TaSi5Mo2Ru4 (I4/mmm)

This crystal was modelled from Ti3MoRu2 (P4/mmm) by replacing 83.3% of the Ti by Si in an ordered pattern, then replacing Ti by Ta.

Our DFT code relaxed the cell in r2SCAN, with our DFT code's soft PAW datasets, plane waves to 500 eV, Gaussian smearing of 0.1 eV. A copy was also relaxed with the hybrid HSE06 (our DFT code), PBEsol (our DFT code) and the machine-learned potential PET-OMAD-S.

Computing times, on virtual CPUs of a shared AMD EPYC server
Method | k-points | One run
r2SCAN (our DFT code) | 8×8×8 | 70 s on 1 CPU
r2SCAN (VASP) | 8×8×8 | not given
PBEsol (our DFT code) | 8×8×8 | 44 s on 1 CPU
rMS-RPBEl (VASP) | 8×8×8 | not given
r2SCAN+SOC (our DFT code) | 8×8×8 | 78 s on 2 CPUs
HSE06 (our DFT code) | 8×8×8 | 48 s on 12 CPUs
HISS (our DFT code) | 8×8×8 | 52 s on 12 CPUs
PET-OMAD-S | n/a | under 1 s on 1 CPU
One run is the wall time to compute the 12-atom cell from scratch, at fixed geometry with those k-points, plus any analysis of its bands, orbitals and charges, which differs between methods.

HSE06 tends to make a metal's bands too wide and its moments too large, so a GGA is often nearer to measurement. The density of states is a broadened average over interpolated bands, and can be 20% or more from the value at the Fermi level itself.

Tetragonal, I4/mmm (No. 139), with a = 4.215 Å, c = 18.126 Å
Si 2a (0, 0, 0), 4e (0, 0, 0.1659), 4e (0, 0, 0.3331)
Ta 2b (0, 0, 1/2)
Mo 4d (0, 1/2, 1/4)
Ru 8g (0, 1/2, 0.0855)

Property | r2SCAN | HSE06 | PBEsol | PET-OMAD-S
Formation energy (eV/atom) | −0.436 | −0.545 | −0.495 | −0.537
Volume per atom (Å³) | 13.42 | 13.27 | 13.33 | 13.29
Bulk modulus (GPa) | n/a | n/a | 261 | 248
Density of states within 0.4 eV of E_F (states/eV per atom) | 0.45 | 0.37 | 0.48 | n/a
Shear modulus (GPa) | n/a | n/a | 91 | 97
Debye temperature from elasticity (K) | n/a | n/a | 437 | 450
Highest phonon at Γ (cm⁻¹) | n/a | n/a | 369 | 397

It has no band gap in r2SCAN, and the states at the Fermi level are mainly Mo d and Ru d. It has none in HSE06 or HISS either.

At 0 K, PBEsol finds no imaginary vibration at the zone centre.